WMnFeGa (F-43m)

WMnFeGa was modelled from WMnFeAl (F-43m) by replacing Al by Ga.

Structure relaxed by PBEsol in the program VASP. Relaxed separately: the machine-learned potential MACE-MPA-0, r2SCAN (VASP) and OFR2 (VASP).

Computing times, on virtual CPUs of a shared Intel Xeon server
Method | k-points | One run
PBEsol (VASP) | 12×12×12 | not given
r2SCAN (VASP) | 12×12×12 | not given
OFR2 (VASP) | 12×12×12 | not given
HSE06 (VASP) | 10×10×10 | not given
RPA@PBEsol (VASP) | n/a | not given
MACE-MPA-0 | n/a | under 1 s on 1 CPU
PBEsol+DMFT (w2dynamics) | 18×18×18 | 7.2 min on 8 CPUs
One run is the wall time to compute the 4-atom cell from scratch, at fixed geometry with those k-points, plus any analysis of its bands, orbitals and charges, which differs between methods. HSE06 (VASP) takes its exact exchange from every second k-point along each axis. The RPA's time for a cell covers about twenty starts of its program, on the primitive cell and several k-meshes, which count as one run. DMFT's k-points and times are for primitive cells, which can have fewer atoms, and one run covers its bands and all the iterations of its loop.

The properties listed below are for a state with no moment on Fe or Mn. The formation energy's elemental references include antiferromagnetic fcc Mn. The Fermi velocity is from interpolated bands, which at times puts it 10 to 20% too low. OFR2 is an orbital-free form of r2SCAN, made for metals, which takes the density's Laplacian in place of the kinetic energy density. The density of states is a broadened average over interpolated bands, and can be 20% or more from the value at the Fermi level itself.

The crystal is cubic (F-43m). Its primitive cell in extended XYZ format, in Å:
4
Lattice="0 2.9021 2.9021 2.9021 0 2.9021 2.9021 2.9021 0" pbc="T T T"
Ga 2.902 2.902 2.902
Mn 4.353 4.353 4.353
Fe 1.451 1.451 1.451
W 0 0 0

Property | PBEsol | MACE-MPA-0 | r2SCAN | OFR2
Formation energy (eV/atom) | −0.158 | −0.080 | 0.073 | −0.107
Volume per atom (Å³) | 12.22 | 13.11 | 12.36 | 12.22
Bulk modulus (GPa) | 272 | 213 | 270 | n/a
Density of states at E_F (states/eV per atom) | 0.16 | n/a | 0.09 | 0.11
Shear modulus (GPa) | 135 | 85 | 147 | n/a
Debye temperature from elasticity (K) | 476 | 383 | 497 | n/a
Highest phonon at Γ (cm⁻¹) | 310 | 253 | 321 | n/a
Mean Fermi velocity (10⁵ m/s) | 3.1 | n/a | n/a | n/a

It has no band gap in PBEsol, and the states at the Fermi level are mainly Fe d and Mn d. Dynamical mean-field theory (PBEsol+DMFT in w2dynamics; U = 6.6 eV and J = 0.82 eV on Fe d; U = 6 eV and J = 0.76 eV on Mn d) describes the paramagnet at 600 K. Such results depend on U and J. The paramagnet is a Fermi liquid. It has a mass enhancement of 1.2 and no large unscreened d moment.

At 0 K, PBEsol finds no imaginary vibration at the zone centre. The RPA's numerical error is about 5 meV per atom in a crystal with a clear gap and 15 in one without (40 in a magnetic metal), or at times three times that, so it doesn't resolve smaller differences. Its formation energies count from magnetic elements whose own energies can be 0.1 to 0.2 eV per atom off. In RPA@PBEsol (VASP), at the PBEsol geometry and so with some strain energy, this crystal's formation energy from the elements is −0.087 eV/atom.